Relaxed structures: Ba2AgCu3As4

One point defect at a time was put into Ba2AgCu3As4: As-on-Cu antisite (5-fold site); As vacancy (site 1 of 3). The perfect cell has 30 atoms. Its lattice was held, and the atoms relaxed.

Ba2AgCu3As4 (P-4m2), relaxed in r2SCAN (VASP):
{"group": "P-4m2", "cell": {"a": 4.496, "c": 10.266}, "sites": [["Ag", "1b", 0.5, 0.5, 0], ["As", "1c", 0.5, 0.5, 0.5], ["As", "1d", 0, 0, 0.5], ["As", "2g", 0, 0.5, 0.1384], ["Ba", "2g", 0, 0.5, 0.749], ["Cu", "1a", 0, 0, 0], ["Cu", "2g", 0, 0.5, 0.3863]]}

Ba2AgCu3As4 (P-4m2), relaxed in PBEsol (VASP):
{"group": "P-4m2", "cell": {"a": 4.438, "c": 10.147}, "sites": [["Ag", "1b", 0.5, 0.5, 0], ["As", "1c", 0.5, 0.5, 0.5], ["As", "1d", 0, 0, 0.5], ["As", "2g", 0, 0.5, 0.1376], ["Ba", "2g", 0, 0.5, 0.7488], ["Cu", "1a", 0, 0, 0], ["Cu", "2g", 0, 0.5, 0.3839]]}

A neutral As-on-Cu antisite (5-fold site) in Ba2AgCu3As4 (P-4m2), 30-atom cell, relaxed in r2SCAN (VASP):
30
Lattice="4.4955 4.4955 0 -4.4955 8.9911 0 0 0 10.266" pbc="T T T"
Ag 2.209 6.729 0.015
Ag -2.209 11.253 0.015
Cu 0.017 4.593 0.05
Cu -0.017 13.389 0.05
As -2.209 4.484 1.411
As 2.248 4.496 1.436
As -2.287 9.003 1.411
Ba -0.031 6.796 2.51
Ba 0.031 11.186 2.51
Ba 0 2.248 2.622
Cu -2.23 4.489 3.947
Cu -2.266 8.997 3.947
Cu 2.248 4.496 3.994
As -0.016 4.668 5.113
As -2.248 6.743 5.113
As 2.08 6.767 5.111
As 0 8.991 5.111
As -2.08 11.215 5.111
As 0.016 13.314 5.113
As 0 2.248 6.304
Cu -0.049 6.798 6.339
Cu 0.049 11.184 6.339
Ba 2.248 4.496 7.691
Ba -2.234 8.968 7.71
Ba 2.234 9.014 7.71
As -0.009 6.767 8.828
As 0.009 11.215 8.828
As 0 2.248 8.913
Cu 0 8.991 10.219
Ag -2.248 6.743 10.255

A neutral As-on-Cu antisite (5-fold site) in Ba2AgCu3As4 (P-4m2), 30-atom cell, relaxed in PBEsol (VASP):
30
Lattice="4.4379 4.4379 0 -4.4379 8.8757 0 0 0 10.1469" pbc="T T T"
Cu 0.012 4.509 0.037
Ag 2.169 6.642 0.016
Ag -2.169 11.109 0.016
Cu -0.012 13.243 0.037
As -2.191 4.428 1.389
As 2.219 4.438 1.419
As -2.247 8.886 1.389
Ba -0.031 6.701 2.484
Ba 0.031 11.051 2.484
Ba 0 2.219 2.587
Cu -2.207 4.434 3.878
Cu 2.219 4.438 3.917
Cu -2.231 8.88 3.878
As -0.015 4.601 5.045
As 2.058 6.677 5.042
As -2.058 11.074 5.042
As 0.015 13.151 5.045
As -2.219 6.657 5.052
As 0 8.876 5.05
As 0 2.219 6.25
Cu -0.051 6.711 6.288
Cu 0.051 11.041 6.288
Ba 2.219 4.438 7.597
Ba -2.207 8.86 7.616
Ba 2.207 8.892 7.616
As -0.013 6.676 8.736
As 0.013 11.075 8.736
As 0 2.219 8.87
Ag -2.219 6.657 10.138
Cu 0 8.876 10.116

A neutral As vacancy (site 1 of 3) in Ba2AgCu3As4 (P-4m2), 30-atom cell, relaxed in r2SCAN (VASP):
{"group": "C222", "cell": {"a": 6.358, "b": 19.073, "c": 10.266}, "sites": [["Ag", "2b", 0, 0.5, 0], ["Ag", "4g", 0, 0.1664, 0], ["As", "2d", 0, 0, 0.5], ["As", "4h", 0, 0.1685, 0.5], ["As", "4h", 0, 0.3387, 0.5], ["As", "4k", 0.25, 0.25, 0.1395], ["As", "8l", 0.2491, 0.0826, 0.8603], ["Ba", "4k", 0.25, 0.25, 0.7486], ["Ba", "8l", 0.2457, 0.4168, 0.2545], ["Cu", "2a", 0, 0, 0], ["Cu", "4g", 0, 0.333, 0], ["Cu", "4k", 0.25, 0.25, 0.3907], ["Cu", "8l", 0.2262, 0.0879, 0.6192]]}

A neutral As vacancy (site 1 of 3) in Ba2AgCu3As4 (P-4m2), 30-atom cell, relaxed in PBEsol (VASP):
{"group": "C222", "cell": {"a": 6.276, "b": 18.828, "c": 10.147}, "sites": [["Ag", "2b", 0, 0.5, 0], ["Ag", "4g", 0, 0.1666, 0], ["As", "2d", 0, 0, 0.5], ["As", "4h", 0, 0.1684, 0.5], ["As", "4h", 0, 0.3385, 0.5], ["As", "4k", 0.25, 0.25, 0.139], ["As", "8l", 0.2493, 0.0828, 0.8612], ["Ba", "4k", 0.25, 0.25, 0.7475], ["Ba", "8l", 0.2462, 0.4169, 0.2548], ["Cu", "2a", 0, 0, 0], ["Cu", "4g", 0, 0.3332, 0], ["Cu", "4k", 0.25, 0.25, 0.3875], ["Cu", "8l", 0.2296, 0.087, 0.6195]]}
